Relaxed structures: Co2In3

In Co2In3, every In atom was replaced by Mg or Al. Each began in the structure of Co2In3, and the atoms and the lattice relaxed within its symmetry.

Co2In3 (P-3m1), spin-polarized, relaxed in PBEsol (VASP):
{"group": "P-3m1", "cell": {"a": 4.331, "c": 5.265}, "sites": [["Co", "2d", "1/3", "2/3", 0.1351], ["In", "1a", 0, 0, 0], ["In", "2d", "1/3", "2/3", 0.6435]]}

Co2In3 (P-3m1), spin-polarized, relaxed in rMS-RPBEl (VASP) (doubtful):
{"group": "P-3m1", "cell": {"a": 4.407, "c": 5.331}, "sites": [["Co", "2d", "1/3", "2/3", 0.1417], ["In", "1a", 0, 0, 0], ["In", "2d", "1/3", "2/3", 0.6474]]}

Co2In3 (P-3m1), spin-polarized, relaxed in WC (SIESTA):
{"group": "P-3m1", "cell": {"a": 4.36, "c": 5.293}, "sites": [["Co", "2d", "1/3", "2/3", 0.1339], ["In", "1a", 0, 0, 0], ["In", "2d", "1/3", "2/3", 0.6419]]}

Co2Mg3 (P-3m1), spin-polarized, unstable to distortion according to a learned potential, relaxed in PBEsol (VASP) (doubtful):
{"group": "P-3m1", "cell": {"a": 4.297, "c": 5.239}, "sites": [["Co", "2d", "1/3", "2/3", 0.0984], ["Mg", "1a", 0, 0, 0], ["Mg", "2d", "1/3", "2/3", 0.6327]]}

Co2Mg3 (P-3m1), spin-polarized, unstable to distortion according to a learned potential, relaxed in r2SCAN (VASP) (doubtful):
{"group": "P-3m1", "cell": {"a": 4.39, "c": 5.317}, "sites": [["Co", "2d", "1/3", "2/3", 0.0906], ["Mg", "1a", 0, 0, 0], ["Mg", "2d", "1/3", "2/3", 0.6287]]}

Co2Mg3 (P-3m1), spin-polarized, unstable to distortion according to a learned potential, relaxed in rMS-RPBEl (VASP) (doubtful):
{"group": "P-3m1", "cell": {"a": 4.436, "c": 5.367}, "sites": [["Co", "2d", "1/3", "2/3", 0.0955], ["Mg", "1a", 0, 0, 0], ["Mg", "2d", "1/3", "2/3", 0.631]]}

Co2Mg3 (P-3m1), spin-polarized, unstable to distortion according to a learned potential, relaxed in WC (SIESTA):
{"group": "P-3m1", "cell": {"a": 4.308, "c": 5.279}, "sites": [["Co", "2d", "1/3", "2/3", 0.0957], ["Mg", "1a", 0, 0, 0], ["Mg", "2d", "1/3", "2/3", 0.6331]]}

Co2Al3 (P-3m1), relaxed in PBEsol (VASP):
{"group": "P-3m1", "cell": {"a": 3.987, "c": 4.833}, "sites": [["Al", "1a", 0, 0, 0], ["Al", "2d", "1/3", "2/3", 0.6451], ["Co", "2d", "1/3", "2/3", 0.1415]]}

Co2Al3 (P-3m1), relaxed in rMS-RPBEl (VASP):
{"group": "P-3m1", "cell": {"a": 4.009, "c": 4.861}, "sites": [["Al", "1a", 0, 0, 0], ["Al", "2d", "1/3", "2/3", 0.6454], ["Co", "2d", "1/3", "2/3", 0.1414]]}

Co2Al3 (P-3m1), relaxed in WC (SIESTA):
{"group": "P-3m1", "cell": {"a": 4.005, "c": 4.857}, "sites": [["Al", "1a", 0, 0, 0], ["Al", "2d", "1/3", "2/3", 0.6444], ["Co", "2d", "1/3", "2/3", 0.1411]]}

Co2Mg3 (P-3m1), held on the lattice of Co2In3, spin-polarized, relaxed in PBEsol (VASP):
{"group": "P-3m1", "cell": {"a": 4.331, "c": 5.265}, "sites": [["Co", "2d", "1/3", "2/3", 0.0969], ["Mg", "1a", 0, 0, 0], ["Mg", "2d", "1/3", "2/3", 0.6327]]}

Co2Mg3 (P-3m1), held on the lattice of Co2In3, spin-polarized, relaxed in r2SCAN (VASP) (doubtful):
{"group": "P-3m1", "cell": {"a": 4.404, "c": 5.33}, "sites": [["Co", "2d", "1/3", "2/3", 0.0903], ["Mg", "1a", 0, 0, 0], ["Mg", "2d", "1/3", "2/3", 0.6288]]}

Co2Mg3 (P-3m1), held on the lattice of Co2In3, spin-polarized, relaxed in rMS-RPBEl (VASP) (doubtful):
{"group": "P-3m1", "cell": {"a": 4.407, "c": 5.331}, "sites": [["Co", "2d", "1/3", "2/3", 0.0962], ["Mg", "1a", 0, 0, 0], ["Mg", "2d", "1/3", "2/3", 0.6304]]}

Co2Mg3 (P-3m1), held on the lattice of Co2In3, spin-polarized, relaxed in WC (SIESTA):
{"group": "P-3m1", "cell": {"a": 4.36, "c": 5.294}, "sites": [["Co", "2d", "1/3", "2/3", 0.0945], ["Mg", "1a", 0, 0, 0], ["Mg", "2d", "1/3", "2/3", 0.6325]]}
